Relaxed structures: BaIrO5

In BaIrO5, one Ir atom in 4 was replaced by Ni or Ru. All runs used one cell of 28 atoms, in which the atoms and the lattice relaxed.

Ni substituting for Ir in BaIrO5 (P-1), 1 in 4, spin-polarized, relaxed in r2SCAN:
28
Lattice="-4.8163 5.9664 -0.0222 -4.8453 -5.8813 -0.0394 -4.0384 1.4788 6.6648" pbc="T T T"
O -8.725 -1.426 0.993
O -3.835 -1.444 1.045
O -6.374 -2.659 1.118
O -6.388 -0.068 1.054
O -1.718 -0.146 1.136
O -6.596 3.195 1.054
Ba -4.091 1.467 1.223
Ba -8.969 1.622 1.175
Ir -7.25 -1.354 2.025
Ni -7.233 4.482 2.149
O -7.9 -2.776 3.191
O -7.916 -0.151 3.17
O -3.18 -0.23 3.208
O -7.914 3.136 3.258
O -5.806 4.335 3.33
O -5.758 -1.557 3.385
O -10.566 1.779 3.407
O -5.698 1.698 3.463
Ir -6.466 2.937 4.526
Ir -6.431 -2.968 4.561
Ba -9.589 0.005 5.368
O -7.302 -1.652 5.454
Ba -4.685 -0.009 5.46
O -12.121 1.71 5.497
O -7.346 1.652 5.482
O -4.968 2.992 5.567
O -9.785 3.067 5.593
O -7.189 4.261 5.551

Ni substituting for Ir in BaIrO5 (P-1), 1 in 4, spin-polarized, relaxed in PBEsol:
28
Lattice="-4.584 6.1332 0.0455 -4.7279 -6.1402 -0.0762 -3.8984 1.5513 6.589" pbc="T T T"
O -3.493 -1.437 0.927
O -6.343 3.46 0.935
O -3.709 4.462 0.928
O -6.037 -2.75 1.037
O -6.159 -0.173 1.036
Ba -8.518 1.721 1.246
Ba -3.865 1.372 1.269
O -1.361 -0.024 1.49
Ir -7.027 -1.501 1.935
Ni -6.785 4.676 2.21
O -7.858 -0.314 3.013
O -7.633 -2.962 3.051
O -2.707 -0.057 3.218
O -7.633 3.351 3.21
O -5.656 -1.588 3.383
O -5.624 1.586 3.448
O -5.436 4.204 3.424
O -9.964 1.971 3.525
Ir -6.278 -3.026 4.54
Ir -6.31 2.894 4.521
Ba -9.492 -0.108 5.175
O -7.378 -1.807 5.307
Ba -4.458 -0.032 5.286
O -7.474 1.745 5.291
O -11.658 1.728 5.477
O -6.91 4.288 5.578
O -4.915 2.707 5.673
O -9.532 3.373 5.757

Ru substituting for Ir in BaIrO5 (P-1), 1 in 4, relaxed in r2SCAN:
28
Lattice="-4.8054 6.004 -0.0502 -4.8838 -5.9534 0.0004 -4.0511 1.4423 6.658" pbc="T T T"
O -8.733 -1.49 0.963
O -3.884 -1.451 1.018
O -6.409 -2.737 1.145
O -1.471 -0.167 1.131
O -6.403 -0.124 1.076
Ba -8.974 1.599 1.169
Ba -4.213 1.568 1.211
O -6.471 3.192 1.184
Ru -7.226 4.625 1.933
Ir -7.278 -1.413 2.027
O -7.93 -2.852 3.202
O -3.05 -0.319 3.239
O -8 -0.23 3.161
O -7.91 3.109 3.239
O -5.84 -1.614 3.414
O -10.542 1.772 3.434
O -5.762 4.258 3.393
O -5.743 1.611 3.502
Ir -6.515 2.904 4.521
Ir -6.499 -3.033 4.585
Ba -9.653 -0.09 5.364
Ba -4.682 -0.055 5.392
O -7.391 -1.732 5.484
O -12.166 1.66 5.471
O -7.47 1.66 5.468
O -7.234 4.25 5.546
O -5.045 2.908 5.619
O -9.867 3.095 5.622

Ru substituting for Ir in BaIrO5 (P-1), 1 in 4, relaxed in PBEsol:
28
Lattice="-4.7635 5.9792 -0.0413 -4.8358 -5.9244 -0.0021 -4.0182 1.4438 6.5975" pbc="T T T"
O -8.666 -1.496 0.933
O -3.853 -1.421 0.986
O -6.338 -0.113 1.048
O -6.336 -2.729 1.105
O -1.421 -0.169 1.114
Ba -8.886 1.606 1.166
Ba -4.188 1.561 1.203
O -6.413 3.168 1.159
Ru -7.157 4.61 1.922
Ir -7.214 -1.404 2
O -7.948 -0.208 3.128
O -7.861 -2.839 3.172
O -3.019 -0.291 3.216
O -7.851 3.118 3.206
O -5.786 -1.594 3.383
O -10.425 1.761 3.417
O -5.698 4.238 3.364
O -5.704 1.585 3.469
Ir -6.46 2.892 4.495
Ir -6.438 -3.01 4.553
Ba -9.574 -0.088 5.316
Ba -4.629 -0.05 5.345
O -7.443 1.664 5.433
O -7.345 -1.709 5.457
O -12.061 1.655 5.452
O -7.174 4.254 5.518
O -4.993 2.881 5.593
O -9.766 3.109 5.603
